Relaxed structures: K2Sn2O3

In K2Sn2O3, every K atom was replaced by Na or Rb. Each began in the structure of K2Sn2O3, and the atoms and the lattice relaxed within its symmetry.

K2Sn2O3 (R-3m), relaxed in LDA (GPAW):
{"group": "R-3m", "cell": {"a": 5.894, "c": 13.73}, "sites": [["K", "3a", 0, 0, 0], ["K", "3b", 0, 0, 0.5], ["O", "9d", 0, 0.5, 0.5], ["Sn", "6c", 0, 0, 0.2452]]}

Na2Sn2O3 (R-3m), unstable to distortion according to a learned potential, relaxed in PBE (VASP):
{"group": "R-3m", "cell": {"a": 5.987, "c": 12.725}, "sites": [["Na", "3a", 0, 0, 0], ["Na", "3b", 0, 0, 0.5], ["O", "9d", 0, 0.5, 0.5], ["Sn", "6c", 0, 0, 0.2538]]}

Na2Sn2O3 (R-3m), unstable to distortion according to a learned potential, relaxed in LDA (GPAW):
{"group": "R-3m", "cell": {"a": 5.778, "c": 12.305}, "sites": [["Na", "3a", 0, 0, 0], ["Na", "3b", 0, 0, 0.5], ["O", "9d", 0, 0.5, 0.5], ["Sn", "6c", 0, 0, 0.2565]]}

Na2Sn2O3 (R-3m), unstable to distortion according to a learned potential, relaxed in r2SCAN (VASP):
{"group": "R-3m", "cell": {"a": 5.88, "c": 12.599}, "sites": [["Na", "3a", 0, 0, 0], ["Na", "3b", 0, 0, 0.5], ["O", "9d", 0, 0.5, 0.5], ["Sn", "6c", 0, 0, 0.2546]]}

Rb2Sn2O3 (R-3m), relaxed in PBE (VASP):
{"group": "R-3m", "cell": {"a": 6.238, "c": 15.338}, "sites": [["O", "9d", 0, 0.5, 0.5], ["Rb", "3a", 0, 0, 0], ["Rb", "3b", 0, 0, 0.5], ["Sn", "6c", 0, 0, 0.2349]]}

Rb2Sn2O3 (R-3m), held on the lattice of K2Sn2O3, relaxed in PBE (VASP):
{"group": "R-3m", "cell": {"a": 6.14, "c": 14.442}, "sites": [["O", "9d", 0, 0.5, 0.5], ["Rb", "3a", 0, 0, 0], ["Rb", "3b", 0, 0, 0.5], ["Sn", "6c", 0, 0, 0.2407]]}

Rb2Sn2O3 (R-3m), held on the lattice of K2Sn2O3, relaxed in r2SCAN (VASP):
{"group": "R-3m", "cell": {"a": 6.021, "c": 14.243}, "sites": [["O", "9d", 0, 0.5, 0.5], ["Rb", "3a", 0, 0, 0], ["Rb", "3b", 0, 0, 0.5], ["Sn", "6c", 0, 0, 0.2418]]}
